Computed properties of Pb2CdZnSe4 (Pm)

The starting structure is that of CdSe (P6_3mc), with 1/2 of the Cd replaced by Pb and 1/4 of the Cd replaced by Zn in one ordered arrangement.

How was it computed?
HSE06: hybrid DFT (our DFT code), gave the structure
r2SCAN: meta-GGA DFT (our DFT code), relaxed for itself
PET-MAD-S 1.6: machine-learned potential, relaxed for itself

Computing times, on virtual CPUs of a shared AMD EPYC server
Method | k-points | One run
HSE06 (our DFT code) | 4×6×3 | 96 s on 4 CPUs
HSE06 (VASP) | 3×4×2 | not given
r2SCAN (our DFT code) | 4×6×3 | 90 s on 1 CPU
LAK (VASP) | 4×6×3 | not given
rMS-RPBEl (VASP) | 4×6×3 | not given
DSH (our DFT code) | 2×4×2 | 2.6 min on 1 CPU
PET-MAD-S 1.6 | n/a | under 1 s on 1 CPU
One run is the wall time to compute the 8-atom cell from scratch, at fixed geometry with those k-points, plus any analysis of its bands, orbitals and charges, which differs between methods. One run of DSH (our DFT code) leaves out the run for its permittivity. Semilocal runs correct the energies, forces and stresses of HSE06 (VASP) for a coarse k-mesh, and a single run's time leaves them out.

A machine-learned potential finds that this structure, once disturbed, distorts and gains at least 29 meV per atom. Spin-orbit coupling is left out of the properties listed below, though the crystal holds Pb.

Where are the atoms?
The crystal is monoclinic (Pm). Its primitive cell in POSCAR format:
Pb2CdZnSe4
1.0
6.6299 0 0.0396
0 4.2155 0
0.0346 0 9.1934
Zn Se Cd Pb
1 4 1 2
Direct
0.0024 0.5 0.149
0.1055 0.5 0.8844
0.6085 0 0.6978
0.0947 0 0.2756
0.6262 0.5 0.1309
0.5104 0.5 0.8551
0.032 0 0.6849
0.517 0 0.3221

Zn has 4 Se at 2.49 to 2.52 Å; Cd has 4 Se at 2.63 to 2.70 Å; Pb has 3 Se at 2.81 to 2.84 Å.

What does the calculation predict?
Property | HSE06 | r2SCAN | PET-MAD-S 1.6
Band gap (eV) | 1.95 | 1.44 | n/a
Formation energy (eV/atom) | −0.608 | −0.627 | −0.645
Volume per atom (Å³) | 32.12 | 31.63 | 31.65
Harmonic-mean electron mass (m_e) | n/a | 0.498 | n/a
Harmonic-mean hole mass (m_e) | n/a | 0.63 | n/a

In HSE06 the gap is indirect. PBEsol in the program Quantum ESPRESSO disagrees on the formation energy, giving −0.441 eV/atom.

What is known of its stability?
At 0 K, PET-MAD-S 1.6 finds it unstable against strain.